Relaxed structures: SnTe2

In SnTe2, every Te atom was replaced by S or Se. Each began in the structure of SnTe2, and the atoms and the lattice relaxed within its symmetry.

SnTe2 (I4/mmm), relaxed in optB88-vdW (VASP):
{"group": "I4/mmm", "cell": {"a": 4.419, "c": 20.0}, "sites": [["Sn", "4e", 0, 0, 0.1615], ["Te", "4c", 0, 0.5, 0], ["Te", "4e", 0, 0, 0.3131]]}

SnTe2 (I4/mmm), relaxed in LDA (SIESTA):
{"group": "I4/mmm", "cell": {"a": 4.341, "c": 19.116}, "sites": [["Sn", "4e", 0, 0, 0.1582], ["Te", "4c", 0, 0.5, 0], ["Te", "4e", 0, 0, 0.3155]]}

SnS2 (I4/mmm), unstable to distortion according to a learned potential, relaxed in rVV10 (our DFT code):
{"group": "I4/mmm", "cell": {"a": 3.816, "c": 17.894}, "sites": [["S", "4c", 0, 0.5, 0], ["S", "4e", 0, 0, 0.3093], ["Sn", "4e", 0, 0, 0.1473]]}

SnS2 (I4/mmm), unstable to distortion according to a learned potential, relaxed in r2SCAN+rVV10 (VASP):
{"group": "I4/mmm", "cell": {"a": 3.742, "c": 17.313}, "sites": [["S", "4c", 0, 0.5, 0], ["S", "4e", 0, 0, 0.3101], ["Sn", "4e", 0, 0, 0.1464]]}

SnS2 (I4/mmm), unstable to distortion according to a learned potential, relaxed in LDA (SIESTA):
{"group": "I4/mmm", "cell": {"a": 3.717, "c": 17.166}, "sites": [["S", "4c", 0, 0.5, 0], ["S", "4e", 0, 0, 0.3096], ["Sn", "4e", 0, 0, 0.1443]]}

SnSe2 (I4/mmm), relaxed in rVV10 (our DFT code):
{"group": "I4/mmm", "cell": {"a": 4.049, "c": 19.113}, "sites": [["Se", "4c", 0, 0.5, 0], ["Se", "4e", 0, 0, 0.3082], ["Sn", "4e", 0, 0, 0.1536]]}

SnSe2 (I4/mmm), relaxed in optB88-vdW (VASP):
{"group": "I4/mmm", "cell": {"a": 4.014, "c": 18.848}, "sites": [["Se", "4c", 0, 0.5, 0], ["Se", "4e", 0, 0, 0.3083], ["Sn", "4e", 0, 0, 0.1525]]}

SnSe2 (I4/mmm), relaxed in r2SCAN+rVV10 (VASP):
{"group": "I4/mmm", "cell": {"a": 3.961, "c": 18.413}, "sites": [["Se", "4c", 0, 0.5, 0], ["Se", "4e", 0, 0, 0.3092], ["Sn", "4e", 0, 0, 0.1517]]}

SnSe2 (I4/mmm), relaxed in LDA (SIESTA):
{"group": "I4/mmm", "cell": {"a": 3.966, "c": 18.027}, "sites": [["Se", "4c", 0, 0.5, 0], ["Se", "4e", 0, 0, 0.3101], ["Sn", "4e", 0, 0, 0.1491]]}
